Orthorhombic VWRhNi from first principles

This crystal was modelled from VWRhPt (Pmmm) by replacing Pt by Ni.

The geometry is from PBEsol (our DFT code, 420 eV cutoff) under symmetry constraints. Values from the hybrid HSE06 (our DFT code), the machine-learned potential MACE-MPA-0 and mBEEF (VASP) follow a separate relaxation.

Computing times, on virtual CPUs of a shared AMD EPYC server
Method | k-points | One run
PBEsol (our DFT code) | 10×10×10 | 46 s on 1 CPU
r2SCAN (our DFT code) | 10×10×10 | 33 s on 1 CPU
mBEEF (VASP) | 10×10×10 | not given
HSE06 (our DFT code) | 8×8×8 | 61 s on 2 CPUs
HSE12 (our DFT code) | 8×8×8 | 63 s on 2 CPUs
RPA@r2SCAN (VASP) | n/a | not given
MACE-MPA-0 | n/a | under 1 s on 1 CPU
One run is the wall time to compute the 4-atom cell from scratch, at fixed geometry with those k-points, plus any analysis of its bands, orbitals and charges, which differs between methods. The RPA's time for a cell covers about twenty starts of its program, on the primitive cell and several k-meshes, which count as one run.

The properties listed below are for a state with no moment on Ni. The Fermi velocity is from interpolated bands, which at times puts it 10 to 20% too low. HSE06 tends to make a metal's bands too wide and its moments too large, so a GGA is often nearer to measurement. mBEEF is a meta-GGA that was fitted to molecules, solids and adsorption together. The density of states is a broadened average over interpolated bands, and can be 20% or more from the value at the Fermi level itself.

Property | PBEsol | HSE06 | MACE-MPA-0 | mBEEF
Formation energy (eV/atom) | −0.196 | −0.177 | −0.167 | −0.233
Volume per atom (Å³) | 12.99 | 13.02 | 13.50 | 12.96
Bulk modulus (GPa) | 274 | 278 | 256 | n/a
Density of states at E_F (states/eV per atom) | 0.66 | 0.43 | n/a | 0.57
Shear modulus (GPa) | 125 | 128 | 105 | n/a
Debye temperature from elasticity (K) | 444 | 450 | 411 | n/a
Highest phonon at Γ (cm⁻¹) | 278 | 275 | 231 | n/a
Mean Fermi velocity (10⁵ m/s) | 4.5 | 6.2 | n/a | 4.9

It has no band gap in PBEsol. It has none in HSE06 or HSE12 either.

At 0 K, PBEsol finds no imaginary vibration at the zone centre. The RPA's numerical error is about 5 meV per atom in a crystal with a clear gap and 15 in one without, or at times three times that, so it doesn't resolve smaller differences. Its formation energies count from magnetic elements whose own energies can be 0.1 to 0.2 eV per atom off. In RPA@r2SCAN (VASP), at the PBEsol geometry and so with some strain energy, this crystal's formation energy from the elements is −0.145 eV/atom.

The crystal is orthorhombic (Pmmm). Its primitive cell in extended XYZ format, in Å:
4
Lattice="3.7421 0 0 0 0 -3.6421 0 3.8114 0" pbc="T T T"
V 0 0 0
Rh 0 1.906 -1.821
W 1.871 0 -1.821
Ni 1.871 1.906 0